Crystal record: La4Se3O (Pm-3m)

This crystal was modelled from LaSe (Fm-3m) by replacing 25% of the Se by O in an ordered pattern.

How was it computed?
The geometry is from PBEsol (VASP, 520 eV cutoff) under symmetry constraints. Values from r2SCAN (VASP) and LDA (Quantum ESPRESSO) follow a separate relaxation.

Computing times, on virtual CPUs of a shared Intel Xeon server
Method | k-points | One run
PBEsol (VASP) | 6×6×6 | not given
LDA (Quantum ESPRESSO) | 6×6×6 | 2.9 min on 4 CPUs
r2SCAN (VASP) | 6×6×6 | not given
One run is the wall time to compute the 8-atom cell from scratch, at fixed geometry with those k-points, plus any analysis of its bands, orbitals and charges, which differs between methods.

A machine-learned potential finds that this structure, once disturbed, distorts and gains at least 82 meV per atom. The density of states is a broadened average over interpolated bands, and can be 20% or more from the value at the Fermi level itself.

Where are the atoms?
The crystal is cubic (Pm-3m). Its primitive cell in extended XYZ format, in Å:
8
Lattice="0 -5.8588 0 0 0 5.8588 -5.8588 0 0" pbc="T T T"
O -2.929 -2.929 2.929
Se 0 -2.929 0
Se 0 0 2.929
Se -2.929 0 0
La 0 0 0
La -2.929 0 2.929
La -2.929 -2.929 0
La 0 -2.929 2.929

What does the calculation predict?
Property | Method and value
Formation energy (eV/atom) | PBEsol gives −2.027, r2SCAN gives −2.235, LDA gives −2.084
Volume per atom (Å³) | PBEsol gives 25.14, r2SCAN gives 26.10, LDA gives 24.61
Bulk modulus (GPa) | PBEsol gives 84, LDA gives 90
Density of states within 0.4 eV of E_F (states/eV per atom) | PBEsol gives 0.55, r2SCAN gives 0.55, LDA gives 0.53
Shear modulus (GPa) | PBEsol gives 42, LDA gives 44
Debye temperature from elasticity (K) | PBEsol gives 286, LDA gives 291

It has no band gap in PBEsol, and the states at the Fermi level are mainly La d and La f.

What is known of its stability?
At 0 K, PBEsol finds it unstable, with imaginary vibration at the zone centre (down to 142i cm⁻¹).